Computed properties of FeCo4Ni (P6/mmm)

This crystal was modelled from FeCo4Pt (P6/mmm) by replacing Pt by Ni.

How was it computed?
Structure relaxed by PBEsol in the program VASP. Also run on that structure: the hybrid HSE06 (our DFT code).

Computing times, on virtual CPUs of a shared AMD EPYC server
Method | k-points | One run
PBEsol (VASP) | 11×11×8 | not given
r2SCAN (our DFT code) | 11×11×8 | 90 s on 2 CPUs
HSE06 (our DFT code) | 9×9×7 | 54 s on 8 CPUs
HISS (our DFT code) | 9×9×7 | 1.9 min on 8 CPUs
PBEsol+DMFT (w2dynamics) | 18×18×14 | not given
One run is the wall time to compute the 6-atom cell from scratch, at fixed geometry with those k-points, plus any analysis of its bands, orbitals and charges, which differs between methods. DMFT's k-points and times are for primitive cells, which can have fewer atoms, and one run covers its bands and all the iterations of its loop.

The anisotropy is the energy with the spins across an axis, as a mean over such directions, less that with them along it. Here that axis is the crystal's main axis of symmetry. It is the spin-orbit part alone, with no dipolar or shape energy, for a perfectly ordered crystal at 0 K, from the magnetic force theorem on a finer k-mesh than the one listed (in the first method, 19×19×13). In tests on 17 metals, PBEsol gave the measured sign for 16, but came within a factor of two for only 10. HSE06 tends to make a metal's bands too wide and its moments too large, so a GGA is often nearer to measurement. Bulk FeCo4Ni was computed with parallel spins. At its relaxed geometry under PBEsol, the lower of two antiparallel starts ends about 40 meV per magnetic atom higher, and no other order was tried.

Where are the atoms?
The crystal is hexagonal (P6/mmm). Its primitive cell in fractional coordinates:
a, b, c = 3.915, 3.915, 4.823 Å; α, β, γ = 90°, 90°, 120°
Fe 0 0 0
Co 0.3333 0.6667 0.2488
Co 0.6667 0.3333 0.7512
Co 0.6667 0.3333 0.2488
Co 0.3333 0.6667 0.7512
Ni 0 0 0.5

What does the calculation predict?
Formation energy (eV/atom): PBEsol gives 0.081
Spin moment per atom (μB): PBEsol gives 1.61, HSE06 gives 1.91
Volume per atom (Å³): PBEsol gives 10.67
Magnetocrystalline anisotropy (positive for an easy axis), in meV/atom: PBEsol gives −0.115

It has no band gap in PBEsol, and the states at the Fermi level are mainly Co d. It has none in HSE06 or HISS either. In our DFT code, PBEsol gives a magnetocrystalline anisotropy (positive for an easy axis) of −0.089 meV/atom. r2SCAN in our DFT code disagrees on the magnetocrystalline anisotropy (positive for an easy axis), giving −0.051 meV/atom. Dynamical mean-field theory (PBEsol+DMFT in w2dynamics; U = 7.3 eV and J = 0.88 eV on Co d; U = 6.6 eV and J = 0.82 eV on Fe d; U = 8.5 eV and J = 0.93 eV on Ni d) describes the paramagnet at 600 K. Such results depend on U and J. The paramagnet is a metal whose carriers scatter off the localised d electrons of Fe, so no mass enhancement is given. It has unscreened d moments of up to 2.2 μB.

What is known of its stability?
At 0 K, PBEsol finds it unstable, with imaginary vibration at the zone centre (down to 36i cm⁻¹). In PBEsol it is unstable against its elements.